Relaxed structures: K2Na2SeTe

In K2Na2SeTe, every K atom was replaced by Li, Rb or Cs. Each began in the structure of K2Na2SeTe, and the atoms and the lattice relaxed within its symmetry.

K2Na2SeTe (P4mm), relaxed in PBEsol+SOC (VASP):
{"group": "P4mm", "cell": {"a": 4.841, "c": 8.003}, "sites": [["K", "1a", 0, 0, 0.0021], ["K", "1b", 0.5, 0.5, 0.2959], ["Na", "2c", 0, 0.5, 0.6707], ["Se", "1b", 0.5, 0.5, 0.8803], ["Te", "1a", 0, 0, 0.4314]]}

K2Na2SeTe (P4mm), relaxed in LAK (VASP):
{"group": "P4mm", "cell": {"a": 4.869, "c": 8.042}, "sites": [["K", "1a", 0, 0, 0.0002], ["K", "1b", 0.5, 0.5, 0.2949], ["Na", "2c", 0, 0.5, 0.6721], ["Se", "1b", 0.5, 0.5, 0.878], ["Te", "1a", 0, 0, 0.4339]]}

Li2Na2SeTe (P4mm), unstable to distortion according to a learned potential, relaxed in r2SCAN (our DFT code):
{"group": "P4mm", "cell": {"a": 4.431, "c": 7.395}, "sites": [["Li", "1a", 0, 0, 0.0324], ["Li", "1b", 0.5, 0.5, 0.2629], ["Na", "2c", 0, 0.5, 0.6724], ["Se", "1b", 0.5, 0.5, 0.9192], ["Te", "1a", 0, 0, 0.3919]]}

Li2Na2SeTe (P4mm), unstable to distortion according to a learned potential, relaxed in PBEsol (our DFT code):
{"group": "P4mm", "cell": {"a": 4.36, "c": 7.393}, "sites": [["Li", "1a", 0, 0, 0.0289], ["Li", "1b", 0.5, 0.5, 0.267], ["Na", "2c", 0, 0.5, 0.672], ["Se", "1b", 0.5, 0.5, 0.9234], ["Te", "1a", 0, 0, 0.388]]}

Li2Na2SeTe (P4mm), unstable to distortion according to a learned potential, relaxed in PBEsol+SOC (VASP):
{"group": "P4mm", "cell": {"a": 4.36, "c": 7.402}, "sites": [["Li", "1a", 0, 0, 0.0285], ["Li", "1b", 0.5, 0.5, 0.2672], ["Na", "2c", 0, 0.5, 0.6721], ["Se", "1b", 0.5, 0.5, 0.9236], ["Te", "1a", 0, 0, 0.3878]]}

Li2Na2SeTe (P4mm), unstable to distortion according to a learned potential, relaxed in LAK (VASP):
{"group": "P4mm", "cell": {"a": 4.478, "c": 7.397}, "sites": [["Li", "1a", 0, 0, 0.0333], ["Li", "1b", 0.5, 0.5, 0.259], ["Na", "2c", 0, 0.5, 0.6743], ["Se", "1b", 0.5, 0.5, 0.9155], ["Te", "1a", 0, 0, 0.3947]]}

Li2Na2SeTe (P4mm), unstable to distortion according to a learned potential, relaxed in LDA (SIESTA):
{"group": "P4mm", "cell": {"a": 4.291, "c": 7.316}, "sites": [["Li", "1a", 0, 0, 0.024], ["Li", "1b", 0.5, 0.5, 0.2719], ["Na", "2c", 0, 0.5, 0.672], ["Se", "1b", 0.5, 0.5, 0.923], ["Te", "1a", 0, 0, 0.3883]]}

Rb2Na2SeTe (P4mm), relaxed in r2SCAN (our DFT code):
{"group": "P4mm", "cell": {"a": 5.026, "c": 8.138}, "sites": [["Na", "2c", 0, 0.5, 0.6706], ["Rb", "1a", 0, 0, 0.9967], ["Rb", "1b", 0.5, 0.5, 0.3009], ["Se", "1b", 0.5, 0.5, 0.8665], ["Te", "1a", 0, 0, 0.446]]}

Rb2Na2SeTe (P4mm), relaxed in PBEsol+SOC (VASP):
{"group": "P4mm", "cell": {"a": 4.966, "c": 8.12}, "sites": [["Na", "2c", 0, 0.5, 0.6704], ["Rb", "1a", 0, 0, 0.9983], ["Rb", "1b", 0.5, 0.5, 0.2998], ["Se", "1b", 0.5, 0.5, 0.8701], ["Te", "1a", 0, 0, 0.4422]]}

Rb2Na2SeTe (P4mm), relaxed in LAK (VASP):
{"group": "P4mm", "cell": {"a": 5.012, "c": 8.175}, "sites": [["Na", "2c", 0, 0.5, 0.6708], ["Rb", "1a", 0, 0, 0.9968], ["Rb", "1b", 0.5, 0.5, 0.2995], ["Se", "1b", 0.5, 0.5, 0.8669], ["Te", "1a", 0, 0, 0.4462]]}

Cs2Na2SeTe (P4mm), relaxed in PBEsol+SOC (VASP):
{"group": "P4mm", "cell": {"a": 5.08, "c": 8.33}, "sites": [["Cs", "1a", 0, 0, 0.9976], ["Cs", "1b", 0.5, 0.5, 0.3002], ["Na", "2c", 0, 0.5, 0.67], ["Se", "1b", 0.5, 0.5, 0.8587], ["Te", "1a", 0, 0, 0.4546]]}

Cs2Na2SeTe (P4mm), relaxed in LAK (VASP):
{"group": "P4mm", "cell": {"a": 5.174, "c": 8.433}, "sites": [["Cs", "1a", 0, 0, 0.9959], ["Cs", "1b", 0.5, 0.5, 0.2988], ["Na", "2c", 0, 0.5, 0.6716], ["Se", "1b", 0.5, 0.5, 0.8521], ["Te", "1a", 0, 0, 0.4612]]}

Rb2Na2SeTe (P4mm), held on the lattice of K2Na2SeTe, relaxed in r2SCAN (our DFT code):
{"group": "P4mm", "cell": {"a": 4.89, "c": 8.004}, "sites": [["Na", "2c", 0, 0.5, 0.6711], ["Rb", "1a", 0, 0, 0.9976], ["Rb", "1b", 0.5, 0.5, 0.2982], ["Se", "1b", 0.5, 0.5, 0.8698], ["Te", "1a", 0, 0, 0.4434]]}

Rb2Na2SeTe (P4mm), held on the lattice of K2Na2SeTe, relaxed in PBEsol (our DFT code):
{"group": "P4mm", "cell": {"a": 4.84, "c": 7.996}, "sites": [["Na", "2c", 0, 0.5, 0.6707], ["Rb", "1a", 0, 0, 0.999], ["Rb", "1b", 0.5, 0.5, 0.2977], ["Se", "1b", 0.5, 0.5, 0.8731], ["Te", "1a", 0, 0, 0.44]]}

Rb2Na2SeTe (P4mm), held on the lattice of K2Na2SeTe, relaxed in PBEsol+SOC (VASP):
{"group": "P4mm", "cell": {"a": 4.842, "c": 8.003}, "sites": [["Na", "2c", 0, 0.5, 0.6708], ["Rb", "1a", 0, 0, 0.9991], ["Rb", "1b", 0.5, 0.5, 0.2974], ["Se", "1b", 0.5, 0.5, 0.8733], ["Te", "1a", 0, 0, 0.4398]]}

Rb2Na2SeTe (P4mm), held on the lattice of K2Na2SeTe, relaxed in LAK (VASP):
{"group": "P4mm", "cell": {"a": 4.871, "c": 8.013}, "sites": [["Na", "2c", 0, 0.5, 0.672], ["Rb", "1a", 0, 0, 0.9972], ["Rb", "1b", 0.5, 0.5, 0.2966], ["Se", "1b", 0.5, 0.5, 0.87], ["Te", "1a", 0, 0, 0.4436]]}

Rb2Na2SeTe (P4mm), held on the lattice of K2Na2SeTe, relaxed in LDA (SIESTA):
{"group": "P4mm", "cell": {"a": 4.741, "c": 7.863}, "sites": [["Na", "2c", 0, 0.5, 0.6709], ["Rb", "1a", 0, 0, 0.9985], ["Rb", "1b", 0.5, 0.5, 0.2971], ["Se", "1b", 0.5, 0.5, 0.8741], ["Te", "1a", 0, 0, 0.4396]]}
